Relaxed structures: RbInBr4

Films of RbInBr4 with (010) faces were cut to different thicknesses. Each has the bulk's composition, and bare surfaces. The in-plane lattice was held at the bulk's, and all atoms relaxed.

The (010) surface of RbInBr4 (P21/c), 3.6 Å film, relaxed in PBEsol (VASP):
6
Lattice="7.1377 0.0018 0 -0.6622 7.9698 0 0 0 15.4951" pbc="T T F"
Br 5.919 5.712 6.643
Br 5.017 1.04 6.733
In 0 0 7.748
Rb 3.238 3.986 7.748
Br 1.459 6.932 8.762
Br 0.556 2.26 8.852

The (010) surface of RbInBr4 (P21/c), 7.2 Å film, relaxed in PBEsol (VASP):
12
Lattice="7.1377 0.0018 0 -0.6622 7.9698 0 0 0 19.1026" pbc="T T F"
Br 6.568 6.299 6.188
Br 4.194 0.812 6.701
Rb 4.433 3.992 7.697
In 5.648 7.97 7.836
Br 0.382 2.192 8.303
Br 1.439 6.637 9.203
Br 5.008 6.638 9.9
Br 3.951 2.193 10.799
In 2.079 7.969 11.266
Rb 0.864 3.991 11.406
Br 0.625 0.811 12.402
Br 2.999 6.298 12.914

The (010) surface of RbInBr4 (P21/c), 10.8 Å film, relaxed in PBEsol (VASP):
18
Lattice="7.1377 0.0018 0 -0.6622 7.9698 0 0 0 22.7101" pbc="T T F"
Br 6.79 0.347 5.433
Br 3.007 1.889 6.443
In 5.37 1.45 7.115
Br 6.31 3.676 7.96
Rb 2.992 4.778 8.245
Br 4.689 7.769 9.118
Br 1.003 6.845 9.963
Br 2.652 2.395 10.74
In 3.569 0.001 11.355
Rb -0.331 3.985 11.355
Br 3.823 5.577 11.97
Br 5.472 1.127 12.747
Br 1.786 0.203 13.592
Rb 3.483 3.194 14.465
Br 0.166 4.296 14.75
In 1.105 6.522 15.595
Br 3.469 6.083 16.267
Br -0.314 7.625 17.278
